Relaxed structures: Ba2FeVO6

A uniaxial stress strained Ba2FeVO6 along [100]. Positive strain is tensile. The atoms and the rest of the lattice relaxed, so that the only stress is the imposed one.

Ba2FeVO6 (Pmm2), -0.8% uniaxial strain along [100], spin-polarized, relaxed in PBEsol (GPAW):
{"group": "Pmm2", "cell": {"a": 3.847, "b": 8.082, "c": 3.995}, "sites": [["Ba", "2h", 0.5, 0.2407, 0.4215], ["Fe", "1a", 0, 0, 0.9286], ["O", "1a", 0, 0, 0.4302], ["O", "1b", 0, 0.5, 0.4543], ["O", "1c", 0.5, 0, 0.9274], ["O", "1d", 0.5, 0.5, 0.934], ["O", "2g", 0, 0.2726, 0.9398], ["V", "1b", 0, 0.5, 0.8827]]}

Ba2FeVO6 (Pmm2), -1.6% uniaxial strain along [100], spin-polarized, relaxed in PBEsol (GPAW):
{"group": "Pmm2", "cell": {"a": 3.816, "b": 8.109, "c": 4.01}, "sites": [["Ba", "2h", 0.5, 0.2404, 0.4211], ["Fe", "1a", 0, 0, 0.9284], ["O", "1a", 0, 0, 0.4293], ["O", "1b", 0, 0.5, 0.4559], ["O", "1c", 0.5, 0, 0.9272], ["O", "1d", 0.5, 0.5, 0.9372], ["O", "2g", 0, 0.273, 0.9389], ["V", "1b", 0, 0.5, 0.8821]]}

Ba2FeVO6 (Pmm2), -2.4% uniaxial strain along [100], spin-polarized, relaxed in PBEsol (GPAW):
{"group": "Pmm2", "cell": {"a": 3.785, "b": 8.142, "c": 4.023}, "sites": [["Ba", "2h", 0.5, 0.24, 0.4205], ["Fe", "1a", 0, 0, 0.9272], ["O", "1a", 0, 0, 0.4291], ["O", "1b", 0, 0.5, 0.4575], ["O", "1c", 0.5, 0, 0.9267], ["O", "1d", 0.5, 0.5, 0.9408], ["O", "2g", 0, 0.2738, 0.9382], ["V", "1b", 0, 0.5, 0.8813]]}

Ba2FeVO6 (Pmm2), -2.4% uniaxial strain along [100], other dimensions held, spin-polarized, relaxed in PBEsol (GPAW):
{"group": "Pmm2", "cell": {"a": 3.785, "b": 8.052, "c": 3.982}, "sites": [["Ba", "2h", 0.5, 0.2408, 0.4221], ["Fe", "1a", 0, 0, 0.9285], ["O", "1a", 0, 0, 0.4296], ["O", "1b", 0, 0.5, 0.4531], ["O", "1c", 0.5, 0, 0.9274], ["O", "1d", 0.5, 0.5, 0.9372], ["O", "2g", 0, 0.271, 0.9377], ["V", "1b", 0, 0.5, 0.8848]]}
